Relaxed structures: SiF4

In SiF4, every F atom was replaced by H or Cl. Each began in the structure of SiF4, and the atoms and the lattice relaxed within its symmetry.

SiF4 (I-43m), relaxed in rVV10 (VASP) (doubtful: two programs disagree under rVV10):
{"group": "I-43m", "cell": {"a": 5.279}, "sites": [["F", "8c", 0.1736, 0.1736, 0.8264], ["Si", "2a", 0, 0, 0]]}

SiF4 (I-43m), relaxed in LDA (GPAW):
{"group": "I-43m", "cell": {"a": 5.108}, "sites": [["F", "8c", 0.178, 0.178, 0.822], ["Si", "2a", 0, 0, 0]]}

SiF4 (I-43m), relaxed in vdW-DF3-opt2 (Quantum ESPRESSO):
{"group": "I-43m", "cell": {"a": 5.338}, "sites": [["F", "8c", 0.1711, 0.1711, 0.8289], ["Si", "2a", 0, 0, 0]]}

SiH4 (I-43m), relaxed in HSE06+D3 (VASP) (doubtful: two programs disagree under rVV10):
{"group": "I-43m", "cell": {"a": 5.201}, "sites": [["H", "8c", 0.1644, 0.1644, 0.8356], ["Si", "2a", 0, 0, 0]]}

SiH4 (I-43m), relaxed in rVV10 (VASP) (doubtful: two programs disagree under rVV10):
{"group": "I-43m", "cell": {"a": 4.978}, "sites": [["H", "8c", 0.1724, 0.1724, 0.8276], ["Si", "2a", 0, 0, 0]]}

SiH4 (I-43m), relaxed in r2SCAN+D3(BJ) (our DFT code) (doubtful: two programs disagree under rVV10):
{"group": "I-43m", "cell": {"a": 5.096}, "sites": [["H", "8c", 0.1678, 0.1678, 0.8322], ["Si", "2a", 0, 0, 0]]}

SiH4 (I-43m), relaxed in LDA (GPAW):
{"group": "I-43m", "cell": {"a": 4.732}, "sites": [["H", "8c", 0.1829, 0.1829, 0.8171], ["Si", "2a", 0, 0, 0]]}

SiH4 (I-43m), relaxed in vdW-DF3-opt2 (Quantum ESPRESSO):
{"group": "I-43m", "cell": {"a": 5.057}, "sites": [["H", "8c", 0.1706, 0.1706, 0.8294], ["Si", "2a", 0, 0, 0]]}

SiCl4 (I-43m), relaxed in HSE06+D3 (VASP):
{"group": "I-43m", "cell": {"a": 7.158}, "sites": [["Cl", "8c", 0.1626, 0.1626, 0.8374], ["Si", "2a", 0, 0, 0]]}

SiCl4 (I-43m), relaxed in rVV10 (VASP):
{"group": "I-43m", "cell": {"a": 6.796}, "sites": [["Cl", "8c", 0.1735, 0.1735, 0.8265], ["Si", "2a", 0, 0, 0]]}

SiCl4 (I-43m), relaxed in r2SCAN+D3(BJ) (our DFT code):
{"group": "I-43m", "cell": {"a": 6.899}, "sites": [["Cl", "8c", 0.1691, 0.1691, 0.8309], ["Si", "2a", 0, 0, 0]]}

SiCl4 (I-43m), relaxed in LDA (GPAW):
{"group": "I-43m", "cell": {"a": 6.613}, "sites": [["Cl", "8c", 0.1763, 0.1763, 0.8237], ["Si", "2a", 0, 0, 0]]}

SiCl4 (I-43m), relaxed in vdW-DF3-opt2 (Quantum ESPRESSO):
{"group": "I-43m", "cell": {"a": 6.818}, "sites": [["Cl", "8c", 0.1724, 0.1724, 0.8276], ["Si", "2a", 0, 0, 0]]}
